Relaxed structures from a DFT study of Ta on B's site in BN (P63/mmc)

They can include metastable forms and reference structures, such as a clean host or a free molecule. Learned potentials proposed many of the starting structures, and made any amorphous part.

A periodic cell (B47N48Ta, charge -2), relaxed in r2SCAN+rVV10:
96
Lattice="3.7508 -6.4965 6.5286 -7.5016 0 6.5286 -5.001 -8.662 0" pbc="T T T"
N -3.559 -8.038 1.262
B -2.438 -7.234 1.541
B -3.688 -9.41 1.551
N -2.495 -5.771 1.595
B -1.252 -5.044 1.628
N -1.244 -3.597 1.642
B 0.007 -2.867 1.634
N 0.014 -1.427 1.612
N -5.009 -5.659 1.74
B -3.761 -5.021 1.677
N -3.741 -3.575 1.696
B -2.497 -2.872 1.666
N -2.509 -1.443 1.689
B -1.267 -0.701 1.703
N -6.333 -7.964 1.82
B -3.768 -12.283 4.762
N -5.025 -11.556 4.785
N -2.535 -11.552 4.787
B -5.01 -10.118 4.825
B -2.512 -10.136 4.821
N -3.763 -9.394 4.822
B 0.003 -5.783 4.816
N -1.263 -5.068 4.827
N 1.218 -5.055 4.776
B -1.26 -3.626 4.833
B -7.509 -10.121 4.888
N -8.756 -9.402 4.891
N -6.26 -9.398 4.879
N -1.254 -9.405 4.879
B -8.755 -7.952 4.873
B -6.251 -7.955 4.871
B -3.754 -7.958 4.85
B -1.244 -7.965 4.872
N -7.499 -7.236 4.896
N -5.001 -7.236 4.886
N -2.501 -7.238 4.858
N -0.001 -7.238 4.87
B -7.499 -5.794 4.879
B -5.001 -5.798 4.877
B -2.502 -5.796 4.857
N -6.248 -5.076 4.895
N -3.752 -5.074 4.885
B -6.251 -3.635 4.879
B -3.754 -3.632 4.894
N -5.001 -2.913 4.898
N -2.509 -2.903 4.887
B -5.009 -1.466 4.873
Ta -1.338 -13.686 6.887
N -3.751 -7.916 8.146
B -2.5 -7.202 8.149
N -2.507 -5.764 8.137
N -6.247 -12.261 8.166
N -3.752 -12.254 8.225
B -7.491 -11.546 8.199
B -4.992 -11.54 8.176
N -7.479 -10.104 8.202
N -4.994 -10.091 8.163
N -2.512 -10.055 8.231
B -8.722 -9.386 8.236
B -6.237 -9.373 8.183
B -3.753 -9.354 8.177
B -1.248 -9.36 8.204
N -8.696 -7.94 8.246
N -6.232 -7.929 8.184
N -1.253 -7.921 8.165
B -7.472 -7.207 8.212
B -4.994 -7.197 8.17
B -0.003 -7.206 8.201
N -7.496 -5.764 8.168
N -5.002 -5.76 8.162
N -0.032 -5.766 8.225
B -6.25 -5.038 8.181
B -3.751 -5.046 8.176
B -1.262 -5.042 8.173
N -6.244 -3.599 8.169
N -3.736 -3.611 8.194
B -4.981 -2.898 8.232
B -3.772 -13.72 8.289
B -2.493 -11.5 8.266
N -9.957 -10.132 8.253
N -8.734 -13.748 11.184
B -7.506 -14.456 11.306
N -6.236 -13.728 11.347
B -3.763 -7.97 11.348
N -2.499 -7.259 11.339
B -6.252 -12.279 11.36
N -7.483 -11.557 11.38
N -4.991 -11.569 11.381
B -7.497 -10.138 11.385
B -5.001 -10.128 11.379
N -6.249 -9.409 11.372
N -3.747 -9.417 11.375
B -6.241 -7.964 11.374
N -5.003 -7.269 11.356
B -8.767 -12.301 11.597
B -5.005 -5.787 11.595

A periodic cell (B47N48Ta, charge +2), relaxed in HSE06:
96
Lattice="3.7508 -6.4965 6.5286 -7.5016 0 6.5286 -5.001 -8.662 0" pbc="T T T"
N -3.748 -3.584 1.515
B -2.497 -2.891 1.518
N -2.523 -1.462 1.506
B -3.709 -9.46 1.602
B -2.416 -7.218 1.607
N -2.498 -5.776 1.608
B -3.714 -4.993 1.586
B -1.235 -5.049 1.594
N -1.249 -3.611 1.571
B 0.005 -2.904 1.59
N 0.001 -1.447 1.6
B -1.285 -0.786 1.572
N -6.388 -8.012 1.719
N -3.616 -8.02 1.745
N -5.009 -5.624 1.737
Ta -5.009 -7.219 2.688
B -3.748 -12.274 4.89
N -2.499 -11.551 4.893
N -5.001 -11.549 4.91
B -7.515 -10.111 4.922
B -2.486 -10.117 4.916
N -8.753 -9.383 4.895
N -1.247 -9.385 4.887
B -8.768 -7.945 4.918
B -1.234 -7.947 4.906
N -5 -7.218 4.904
N 0.002 -7.218 4.869
B 0.003 -5.776 4.88
N -1.251 -5.052 4.902
N 1.25 -5.052 4.877
B -6.255 -3.593 4.914
B -3.752 -3.595 4.923
B -1.251 -3.609 4.905
N -5.002 -2.885 4.894
N -2.502 -2.886 4.901
B -5.007 -1.44 4.878
B -5 -10.119 4.962
N -6.252 -9.385 4.969
N -3.748 -9.387 4.967
B -6.291 -7.962 5.031
B -3.709 -7.963 5.027
N -7.504 -7.218 4.968
N -2.496 -7.218 4.963
B -7.514 -5.767 4.96
B -2.489 -5.768 4.958
B -5.002 -5.728 5.03
N -6.253 -5.049 4.968
N -3.749 -5.05 4.969
B -3.84 -13.708 8.114
N -6.259 -12.271 8.137
N -3.762 -12.267 8.139
B -7.505 -11.553 8.145
B -5.024 -11.539 8.134
B -2.552 -11.479 8.124
N -9.974 -10.141 8.092
N -7.494 -10.111 8.137
N -5.007 -10.102 8.134
N -2.524 -10.067 8.073
B -8.731 -9.398 8.109
B -6.252 -9.383 8.141
B -3.774 -9.359 8.111
B -1.259 -9.365 8.064
N -8.709 -7.949 8.095
N -6.24 -7.94 8.129
N -3.76 -7.927 8.119
N -1.263 -7.935 8.082
B -7.473 -7.215 8.125
B -2.511 -7.212 8.118
B -0.022 -7.222 8.057
N -7.499 -5.774 8.14
N -5.008 -5.772 8.149
N -2.518 -5.776 8.133
N -0.047 -5.777 8.066
B -1.285 -5.048 8.11
N -6.251 -3.614 8.14
N -3.747 -3.621 8.146
B -4.989 -2.916 8.126
B -5.002 -7.209 8.151
B -6.252 -5.053 8.152
B -3.759 -5.056 8.154
B -7.507 -14.437 11.394
N -8.752 -13.715 11.392
N -6.253 -13.715 11.419
B -8.749 -12.276 11.398
B -6.254 -12.272 11.413
N -7.5 -11.551 11.402
N -5 -11.55 11.43
B -7.495 -10.109 11.394
B -5.001 -10.103 11.404
N -6.249 -9.384 11.384
N -3.751 -9.382 11.405
B -6.248 -7.941 11.383
B -3.752 -7.937 11.388
N -5.001 -7.217 11.386
N -2.501 -7.217 11.396
B -5 -5.774 11.388

A periodic cell (B47N48Ta, charge +1, net moment 1 μB), relaxed in HSE06:
96
Lattice="3.7508 -6.4965 6.5286 -7.5016 0 6.5286 -5.001 -8.662 0" pbc="T T T"
N -3.75 -3.58 1.503
B -2.5 -2.886 1.513
N -2.521 -1.458 1.499
B -3.706 -9.456 1.609
B -2.443 -7.232 1.597
N -2.506 -5.779 1.594
B -1.25 -5.055 1.585
B -3.737 -5.002 1.576
N -1.253 -3.614 1.568
B 0 -2.901 1.595
N 0.002 -1.453 1.613
B -1.28 -0.76 1.567
N -6.364 -8.002 1.66
N -3.618 -8.038 1.742
N -5.022 -5.611 1.732
Ta -4.995 -7.21 2.764
B -3.749 -12.275 4.896
N -5.001 -11.552 4.914
N -2.5 -11.551 4.895
B -7.51 -10.11 4.903
B -2.491 -10.115 4.921
N -8.753 -9.383 4.877
N -6.252 -9.391 4.949
N -1.249 -9.385 4.887
B -8.764 -7.941 4.898
B -1.237 -7.946 4.906
N -7.508 -7.214 4.944
N 0.001 -7.219 4.867
B 0.003 -5.776 4.883
N -1.251 -5.053 4.905
N 1.249 -5.053 4.877
B -6.255 -3.596 4.923
B -3.752 -3.597 4.925
B -1.251 -3.61 4.905
N -5.001 -2.886 4.897
N -2.502 -2.888 4.896
B -5.005 -1.439 4.874
B -5.004 -10.118 4.963
N -3.749 -9.388 4.983
B -6.279 -7.956 4.976
N -4.996 -7.216 5.015
N -2.496 -7.218 4.975
B -7.514 -5.77 4.96
B -2.49 -5.77 4.969
N -6.253 -5.049 4.991
N -3.749 -5.05 4.989
B -3.715 -7.96 5.064
B -5.001 -5.734 5.076
B -0.016 -7.218 8.049
B -3.806 -13.716 8.105
N -6.257 -12.271 8.136
N -3.76 -12.261 8.146
B -7.502 -11.556 8.14
B -5.014 -11.542 8.137
B -2.543 -11.475 8.128
N -9.97 -10.151 8.079
N -7.492 -10.115 8.132
N -5.008 -10.101 8.136
N -2.526 -10.055 8.063
B -8.732 -9.401 8.098
B -6.252 -9.383 8.139
B -3.774 -9.357 8.108
B -1.259 -9.361 8.054
N -8.714 -7.954 8.083
N -6.244 -7.941 8.136
N -3.763 -7.924 8.123
N -1.265 -7.929 8.076
B -7.483 -7.219 8.118
B -2.511 -7.209 8.116
N -7.504 -5.777 8.134
N -5.009 -5.773 8.148
N -2.513 -5.774 8.132
N -0.037 -5.776 8.057
B -6.257 -5.055 8.148
B -1.272 -5.049 8.108
N -6.253 -3.618 8.139
N -3.745 -3.625 8.142
B -4.989 -2.919 8.119
B -5.006 -7.21 8.151
B -3.756 -5.059 8.152
B -7.507 -14.436 11.396
N -8.753 -13.715 11.393
N -6.254 -13.714 11.41
B -8.75 -12.275 11.402
B -6.254 -12.272 11.411
N -7.501 -11.55 11.4
N -5.001 -11.548 11.431
B -7.498 -10.109 11.396
B -5.002 -10.103 11.407
N -6.25 -9.384 11.384
N -3.75 -9.382 11.407
B -6.248 -7.941 11.385
B -3.752 -7.937 11.391
N -5.001 -7.218 11.384
N -2.501 -7.217 11.394
B -5 -5.775 11.395

A periodic cell (B47N48Ta, net moment 2 μB), relaxed in HSE06:
96
Lattice="3.7508 -6.4965 6.5286 -7.5016 0 6.5286 -5.001 -8.662 0" pbc="T T T"
N -3.749 -3.584 1.48
B -2.504 -2.887 1.491
N -2.523 -1.461 1.476
B -3.71 -9.422 1.617
B -2.449 -7.236 1.619
N -2.501 -5.776 1.62
B -1.252 -5.053 1.589
B -3.748 -5.011 1.598
N -1.252 -3.61 1.556
B -0.001 -2.888 1.588
N 0 -1.445 1.617
B -1.287 -0.748 1.593
N -6.382 -8.008 1.753
N -3.621 -8.017 1.764
N -5.01 -5.63 1.759
Ta -5.001 -7.223 2.883
B -3.748 -12.275 4.898
N -4.999 -11.554 4.921
N -2.499 -11.553 4.89
B -7.505 -10.109 4.911
B -2.497 -10.113 4.91
N -8.752 -9.383 4.88
N -1.251 -9.384 4.871
B -8.759 -7.939 4.908
B -1.243 -7.941 4.893
N 0.003 -7.217 4.862
B 0.005 -5.775 4.884
N -1.245 -5.051 4.908
N 1.253 -5.054 4.879
B -6.256 -3.602 4.9
B -3.749 -3.604 4.908
B -1.249 -3.61 4.908
N -5.001 -2.887 4.877
N -2.499 -2.887 4.893
B -5.003 -1.443 4.865
B -5 -10.119 4.97
N -6.251 -9.396 4.976
N -3.75 -9.395 4.974
B -6.271 -7.951 5.007
B -3.731 -7.951 5.007
N -7.512 -7.211 4.97
N -2.49 -7.213 4.962
B -7.514 -5.766 4.96
B -5.001 -5.753 5.001
B -2.49 -5.768 4.957
N -6.262 -5.045 4.969
N -3.741 -5.046 4.97
N -5.001 -7.219 5.124
B -1.259 -9.37 8.038
B -0.017 -7.22 8.032
N -0.046 -5.776 8.044
B -3.805 -13.727 8.141
N -6.257 -12.273 8.129
B -7.5 -11.554 8.13
B -5.006 -11.549 8.141
B -2.518 -11.498 8.148
N -9.974 -10.142 8.065
N -7.492 -10.113 8.124
N -5.004 -10.104 8.136
N -2.524 -10.067 8.055
B -8.735 -9.395 8.088
B -6.248 -9.385 8.136
B -3.766 -9.363 8.105
N -8.709 -7.949 8.071
N -6.24 -7.941 8.14
N -3.76 -7.926 8.129
N -1.264 -7.934 8.055
B -7.48 -7.219 8.113
B -2.509 -7.214 8.104
N -7.501 -5.775 8.132
N -2.518 -5.775 8.12
B -6.257 -5.05 8.144
B -3.76 -5.057 8.143
B -1.277 -5.052 8.095
N -6.252 -3.611 8.132
N -3.745 -3.621 8.131
B -4.99 -2.909 8.108
N -3.759 -12.268 8.168
B -5.003 -7.211 8.151
N -5.01 -5.772 8.157
B -7.504 -14.436 11.397
N -8.751 -13.716 11.392
N -6.254 -13.714 11.41
B -8.751 -12.275 11.404
B -6.256 -12.271 11.412
N -7.503 -11.549 11.393
N -5.006 -11.546 11.431
B -7.502 -10.106 11.387
B -5.004 -10.102 11.399
N -6.252 -9.382 11.374
N -3.753 -9.381 11.395
B -6.249 -7.939 11.379
B -3.751 -7.938 11.384
N -5 -7.218 11.381
N -2.5 -7.217 11.385
B -4.998 -5.775 11.397

A periodic cell (B47N48Ta, charge -1, net moment 1 μB), relaxed in HSE06:
96
Lattice="3.7508 -6.4965 6.5286 -7.5016 0 6.5286 -5.001 -8.662 0" pbc="T T T"
N -3.646 -8.001 1.594
N 0.001 -1.452 1.639
B -1.288 -0.763 1.641
B -3.715 -9.404 1.661
B -2.466 -7.239 1.67
N -2.494 -5.772 1.651
B -1.248 -5.056 1.675
B -3.734 -5 1.651
N -1.246 -3.612 1.707
B 0.004 -2.889 1.667
N -3.744 -3.576 1.8
B -2.498 -2.888 1.783
N -2.525 -1.467 1.793
B -3.766 -12.262 4.801
N -2.519 -11.537 4.785
N 1.231 -5.044 4.787
N -5.011 -11.543 4.869
B -7.509 -10.101 4.926
B -5.007 -10.1 4.888
B -2.506 -10.101 4.857
N -8.752 -9.383 4.932
N -6.253 -9.381 4.911
N -3.755 -9.38 4.89
N -1.249 -9.386 4.892
B -8.754 -7.93 4.889
B -6.248 -7.937 4.896
B -3.751 -7.938 4.897
B -1.247 -7.943 4.905
N -7.491 -7.217 4.882
N -4.997 -7.219 4.909
N -2.497 -7.22 4.913
N 0.002 -7.219 4.895
B -7.493 -5.777 4.874
B -4.997 -5.779 4.906
B -2.501 -5.778 4.915
B -0.007 -5.773 4.866
N -6.244 -5.057 4.897
N -3.748 -5.056 4.921
N -1.255 -5.052 4.904
B -6.246 -3.615 4.892
B -3.752 -3.612 4.925
B -1.257 -3.607 4.903
N -4.997 -2.897 4.914
N -2.503 -2.887 4.933
B -5.01 -1.447 4.907
Ta -1.241 -13.718 6.849
N -2.642 -14.537 7.957
N -1.234 -12.098 7.965
B -3.795 -13.739 8.128
N -3.747 -12.274 8.115
B -2.502 -11.499 8.131
N -6.25 -12.273 8.178
B -7.494 -11.554 8.18
B -4.995 -11.553 8.164
N -9.974 -10.138 8.243
N -7.49 -10.112 8.188
N -4.998 -10.106 8.181
B -8.737 -9.393 8.225
B -6.245 -9.388 8.183
B -3.761 -9.364 8.221
N -6.239 -7.945 8.182
N -3.759 -7.927 8.203
B -7.482 -7.221 8.207
B -5.002 -7.212 8.179
B -2.508 -7.212 8.231
N -7.497 -5.777 8.189
N -5.006 -5.773 8.163
N -2.515 -5.775 8.193
B -6.253 -5.053 8.174
B -3.755 -5.056 8.176
B -1.273 -5.054 8.225
N -6.247 -3.614 8.179
N -3.741 -3.619 8.171
B -4.988 -2.904 8.197
N -2.519 -10.067 8.263
B -1.255 -9.368 8.291
N -8.711 -7.949 8.254
N -1.263 -7.932 8.271
B -0.015 -7.221 8.287
N -0.042 -5.779 8.258
N -8.763 -13.71 11.143
B -8.759 -12.263 11.29
N -7.491 -11.547 11.343
N -4.998 -7.23 11.348
B -5.012 -5.773 11.29
N -6.226 -13.702 11.393
B -6.233 -12.278 11.36
N -4.988 -11.547 11.378
B -7.497 -10.111 11.399
B -4.996 -10.109 11.394
N -6.248 -9.386 11.417
N -3.747 -9.396 11.393
B -3.736 -7.953 11.373
B -6.244 -7.943 11.402
N -2.499 -7.247 11.404
B -7.513 -14.429 11.604

A periodic cell (B47N48Ta, charge -2), relaxed in HSE06:
96
Lattice="3.7508 -6.4965 6.5286 -7.5016 0 6.5286 -5.001 -8.662 0" pbc="T T T"
N -3.62 -8.015 1.497
B -3.709 -9.407 1.622
B -2.461 -7.242 1.628
N -2.496 -5.773 1.628
B -3.752 -5.009 1.629
N 0.002 -1.45 1.622
B -1.288 -0.745 1.623
B -1.252 -5.057 1.673
N -1.248 -3.611 1.709
B 0.003 -2.885 1.67
N -3.747 -3.58 1.802
B -2.502 -2.887 1.782
N -2.524 -1.464 1.792
B -3.767 -12.261 4.829
N -2.528 -11.535 4.823
N 1.226 -5.037 4.824
N -5.021 -11.537 4.867
B -7.514 -10.097 4.922
B -5.009 -10.097 4.887
B -2.508 -10.114 4.871
N -8.757 -9.381 4.913
N -6.258 -9.378 4.911
N -3.759 -9.376 4.889
N -1.251 -9.386 4.902
B -8.758 -7.926 4.87
B -6.251 -7.936 4.897
B -3.75 -7.938 4.899
B -1.241 -7.946 4.913
N -7.492 -7.215 4.883
N -4.999 -7.218 4.91
N -2.498 -7.22 4.915
N 0.001 -7.217 4.905
B -7.494 -5.775 4.877
B -4.996 -5.779 4.91
B -2.499 -5.777 4.917
B 0.005 -5.765 4.879
N -6.242 -5.059 4.905
N -3.749 -5.055 4.926
N -1.259 -5.049 4.905
B -6.248 -3.617 4.897
B -3.753 -3.611 4.929
B -1.259 -3.605 4.903
N -4.999 -2.898 4.917
N -2.507 -2.883 4.933
B -5.016 -1.446 4.888
Ta -1.235 -13.724 6.753
N -2.647 -14.523 7.947
N -1.249 -12.099 7.944
B -3.794 -13.739 8.122
N -3.754 -12.27 8.116
B -2.502 -11.5 8.124
N -6.251 -12.274 8.19
B -7.495 -11.556 8.2
B -4.995 -11.554 8.174
N -9.97 -10.139 8.245
N -7.486 -10.114 8.198
N -4.999 -10.105 8.193
B -8.732 -9.395 8.23
B -6.243 -9.387 8.197
B -3.76 -9.364 8.236
N -8.707 -7.95 8.249
N -6.238 -7.943 8.194
N -3.759 -7.927 8.216
B -7.481 -7.222 8.218
B -5 -7.21 8.199
B -2.509 -7.211 8.24
N -7.497 -5.778 8.199
N -5.006 -5.773 8.176
N -2.515 -5.775 8.201
B -6.253 -5.052 8.198
B -3.756 -5.056 8.199
B -1.272 -5.056 8.235
N -6.246 -3.613 8.195
N -3.741 -3.62 8.184
B -4.985 -2.905 8.219
N -2.52 -10.066 8.28
B -1.256 -9.369 8.297
N -1.264 -7.932 8.278
B -0.015 -7.22 8.289
N -0.043 -5.779 8.268
N -8.755 -13.715 11.045
N -6.225 -13.698 11.348
B -6.236 -12.266 11.349
N -7.477 -11.539 11.348
B -8.752 -12.298 11.424
N -4.983 -11.546 11.379
B -7.494 -10.118 11.4
B -4.997 -10.109 11.397
N -6.246 -9.388 11.41
N -3.745 -9.402 11.396
B -3.748 -7.958 11.362
B -6.237 -7.942 11.404
N -2.501 -7.252 11.357
N -4.997 -7.246 11.353
B -4.978 -5.763 11.416
B -7.522 -14.425 11.462

A periodic cell (B47N48Ta, charge -4), relaxed in HSE06:
96
Lattice="3.7508 -6.4965 6.5286 -7.5016 0 6.5286 -5.001 -8.662 0" pbc="T T T"
N 0.023 -1.459 1.442
B -3.709 -9.437 1.543
B -0.005 -2.871 1.538
N -2.514 -1.432 1.544
B -1.255 -0.573 1.458
B -1.279 -5.053 1.631
N -3.756 -3.574 1.57
N -1.259 -3.611 1.58
B -2.507 -2.843 1.564
N -3.663 -8.048 1.725
B -2.51 -7.259 1.669
N -2.524 -5.784 1.677
N -5.048 -5.641 1.721
B -3.793 -5.027 1.658
Ta -5.452 -7.481 2.598
B -6.279 -7.966 4.609
N -4.999 -11.556 4.928
B -2.502 -10.109 4.917
N -8.746 -9.377 4.93
N -3.748 -9.388 4.911
N -1.244 -9.378 4.883
B -3.745 -7.933 4.866
B -1.232 -7.93 4.895
N -4.983 -7.212 4.926
N -2.483 -7.211 4.88
N 0.013 -7.212 4.934
B -4.988 -5.781 4.855
B -2.486 -5.769 4.868
N -6.251 -5.048 4.886
N -3.736 -5.045 4.863
N -1.242 -5.05 4.878
B -6.248 -3.611 4.865
B -3.744 -3.607 4.878
B -1.243 -3.609 4.909
N -4.996 -2.881 4.873
N -2.499 -2.894 4.925
B -4.995 -1.427 4.913
B -3.748 -12.29 4.982
N -2.494 -11.546 4.967
B -7.484 -10.105 4.965
B -5.017 -10.114 4.97
N -6.25 -9.419 5.035
B -8.745 -7.917 4.966
N -7.524 -7.197 5.015
B -7.511 -5.784 4.958
B 0.029 -5.757 4.954
N 1.247 -5.042 5.029
B 2.496 -5.779 5.579
N -2.62 -14.504 7.112
N -3.747 -12.238 7.948
B -3.622 -13.781 7.981
N -6.241 -12.274 8.122
B -7.479 -11.566 8.147
B -4.974 -11.554 8.06
B -2.519 -11.484 8.053
N -9.955 -10.162 8.075
N -5 -10.094 8.126
N -2.523 -10.037 8.053
B -8.732 -9.404 8.122
B -6.242 -9.385 8.136
B -3.765 -9.351 8.102
B -1.257 -9.355 8.098
N -8.729 -7.96 8.132
N -3.765 -7.914 8.148
N -1.266 -7.921 8.132
B -7.502 -7.224 8.135
B 0.004 -7.205 8.1
N -0.002 -5.777 8.086
B -1.218 -5.068 8.13
N -6.249 -3.621 8.133
B -4.984 -2.921 8.12
N -7.484 -10.12 8.151
N -6.251 -7.939 8.16
B -5.012 -7.209 8.165
B -2.504 -7.208 8.152
N -7.513 -5.777 8.16
N -5.009 -5.772 8.17
N -2.5 -5.773 8.169
B -6.263 -5.054 8.168
B -3.746 -5.066 8.177
N -3.734 -3.631 8.156
N -7.496 -11.539 11.431
B -7.494 -10.101 11.41
B -4.996 -10.099 11.412
N -6.245 -9.38 11.392
N -3.744 -9.384 11.39
B -7.514 -14.414 11.543
N -6.252 -13.701 11.481
B -8.744 -12.288 11.53
B -6.25 -12.265 11.461
N -5.003 -11.537 11.458
B -6.22 -7.927 11.476
B -3.758 -7.928 11.484
N -2.494 -7.21 11.488
N -8.734 -13.699 11.627
N -4.989 -7.233 11.555

A periodic cell (B47N48Ta, charge -3, net moment 1 μB), relaxed in HSE06:
96
Lattice="3.7508 -6.4965 6.5286 -7.5016 0 6.5286 -5.001 -8.662 0" pbc="T T T"
N 0.017 -1.448 1.479
B -1.262 -0.579 1.463
B -3.714 -9.426 1.555
B -1.274 -5.05 1.632
N -3.756 -3.581 1.583
N -1.26 -3.608 1.591
B -0.007 -2.868 1.561
B -2.509 -2.846 1.58
N -2.516 -1.431 1.566
N -3.676 -8.03 1.719
B -2.51 -7.251 1.664
N -2.52 -5.781 1.674
N -5.042 -5.667 1.722
B -3.789 -5.034 1.662
Ta -5.447 -7.465 2.603
B -6.27 -7.954 4.796
B -4.994 -5.767 4.844
B -2.488 -5.77 4.849
N -3.741 -5.047 4.838
N -4.999 -11.556 4.908
B -7.496 -10.107 4.912
B -5.002 -10.121 4.934
B -2.494 -10.116 4.917
N -8.747 -9.378 4.907
N -3.745 -9.392 4.906
N -1.244 -9.38 4.883
B -8.753 -7.926 4.926
B -3.737 -7.945 4.854
B -1.231 -7.932 4.89
N -4.986 -7.211 4.908
N -2.488 -7.215 4.858
N 0.011 -7.214 4.943
B -7.51 -5.767 4.923
N -1.246 -5.051 4.873
N -6.253 -5.046 4.877
B -6.252 -3.603 4.861
B -3.747 -3.605 4.853
B -1.245 -3.611 4.887
N -4.997 -2.882 4.864
N -2.499 -2.89 4.884
B -5.002 -1.43 4.907
B -3.746 -12.294 4.986
N -2.493 -11.55 4.975
N -6.246 -9.409 4.967
N -7.516 -7.197 4.962
B 0.026 -5.759 4.963
N 1.245 -5.044 5.055
B 2.5 -5.777 5.597
N -2.616 -14.505 7.138
B -3.628 -13.785 7.985
N -3.743 -12.248 7.979
N -6.241 -12.275 8.125
B -7.481 -11.564 8.144
B -4.975 -11.558 8.072
B -2.513 -11.496 8.066
N -9.961 -10.151 8.086
N -7.484 -10.117 8.141
N -4.997 -10.097 8.122
N -2.519 -10.05 8.066
B -8.734 -9.401 8.121
B -6.24 -9.387 8.14
B -3.759 -9.356 8.106
B -1.256 -9.36 8.107
N -8.732 -7.956 8.126
N -3.765 -7.918 8.145
N -1.268 -7.926 8.137
B -7.502 -7.222 8.141
B -0.001 -7.208 8.111
N 0.002 -5.779 8.103
B -1.218 -5.068 8.138
N -6.25 -3.614 8.141
B -4.985 -2.914 8.126
N -6.25 -7.94 8.152
B -5.009 -7.208 8.166
B -2.505 -7.209 8.154
N -7.51 -5.776 8.157
N -5.007 -5.771 8.168
N -2.499 -5.772 8.169
B -3.745 -5.062 8.176
B -6.261 -5.049 8.169
N -3.735 -3.627 8.153
B -6.251 -12.266 11.443
N -7.494 -11.541 11.43
N -5.002 -11.538 11.43
B -7.494 -10.102 11.41
B -4.996 -10.096 11.407
N -6.246 -9.381 11.396
N -3.745 -9.381 11.396
B -7.514 -14.416 11.541
N -6.247 -13.705 11.458
B -8.742 -12.29 11.537
B -6.221 -7.928 11.488
B -3.762 -7.925 11.496
N -2.494 -7.212 11.495
N -8.73 -13.701 11.643
N -4.991 -7.23 11.58

A periodic cell (B47N48Ta, charge +2), relaxed in DD-RSH-CAM:
96
Lattice="3.7508 -6.4965 6.5286 -7.5016 0 6.5286 -5.001 -8.662 0" pbc="T T T"
N -3.747 -3.581 1.533
B -2.497 -2.891 1.539
N -2.524 -1.464 1.528
B -3.704 -9.464 1.595
B -2.409 -7.22 1.598
N -2.498 -5.776 1.609
B -3.713 -4.989 1.584
B -1.235 -5.05 1.6
N -1.249 -3.611 1.583
B 0.005 -2.904 1.598
N 0.002 -1.447 1.605
B -1.288 -0.789 1.575
N -6.393 -8.014 1.705
N -3.609 -8.024 1.72
N -5.01 -5.618 1.717
Ta -5.003 -7.223 2.638
N -5 -7.218 4.843
B -3.748 -12.274 4.899
N -2.498 -11.551 4.902
N -5.002 -11.549 4.914
B -7.515 -10.112 4.924
B -2.485 -10.117 4.917
N -8.754 -9.383 4.904
N -1.247 -9.386 4.896
B -8.768 -7.945 4.919
B -1.233 -7.947 4.91
N -2.497 -7.219 4.946
N 0.002 -7.219 4.883
B -7.513 -5.767 4.947
B -2.49 -5.768 4.948
B 0.003 -5.776 4.892
N -1.251 -5.052 4.908
N 1.25 -5.052 4.89
N -6.252 -5.049 4.949
B -6.256 -3.592 4.915
B -3.753 -3.594 4.923
B -1.252 -3.608 4.912
N -5.002 -2.885 4.902
N -2.502 -2.886 4.909
B -5.008 -1.44 4.891
B -5.001 -10.118 4.951
N -6.253 -9.385 4.952
N -3.748 -9.386 4.95
B -6.293 -7.963 4.998
B -3.708 -7.964 4.995
N -7.504 -7.218 4.951
B -5.002 -5.726 4.996
N -3.75 -5.05 4.951
B -3.846 -13.709 8.115
N -6.26 -12.271 8.138
N -3.763 -12.266 8.142
B -7.505 -11.553 8.141
B -5.024 -11.538 8.137
B -2.554 -11.473 8.12
N -9.972 -10.145 8.098
N -7.494 -10.112 8.134
N -5.007 -10.101 8.132
N -2.526 -10.063 8.081
B -8.729 -9.399 8.111
B -6.252 -9.383 8.137
B -3.776 -9.356 8.111
B -1.26 -9.364 8.076
N -8.704 -7.949 8.098
N -6.239 -7.94 8.122
N -3.761 -7.925 8.113
N -1.264 -7.934 8.091
B -7.47 -7.215 8.122
B -5.003 -7.208 8.141
B -2.512 -7.211 8.116
B -0.023 -7.222 8.074
N -7.499 -5.775 8.136
N -5.009 -5.772 8.135
N -2.52 -5.776 8.128
N -0.051 -5.777 8.081
B -6.252 -5.053 8.144
B -3.76 -5.057 8.144
B -1.289 -5.048 8.115
N -6.251 -3.614 8.138
N -3.746 -3.622 8.14
B -4.987 -2.919 8.125
B -7.507 -14.436 11.407
N -8.752 -13.715 11.404
N -6.253 -13.716 11.429
B -8.748 -12.276 11.409
B -6.254 -12.272 11.421
N -7.5 -11.551 11.416
N -5 -11.55 11.434
B -7.495 -10.109 11.409
B -5.001 -10.103 11.415
N -6.249 -9.385 11.402
N -3.751 -9.381 11.416
B -6.247 -7.941 11.401
B -3.753 -7.936 11.404
N -5.001 -7.217 11.404
N -2.502 -7.217 11.412
B -5 -5.774 11.402
